Relaxed structures: SnO2

In SnO2, every Sn atom was replaced by Ti, Ge or Hf. Each began in the structure of SnO2, and the atoms and the lattice relaxed within its symmetry.

TiO2 (Pa-3), held on the lattice of SnO2, relaxed in PBE (Quantum ESPRESSO):
{"group": "Pa-3", "cell": {"a": 5.17}, "sites": [["O", "8c", 0.1633, 0.6633, 0.8367], ["Ti", "4a", 0, 0, 0]]}
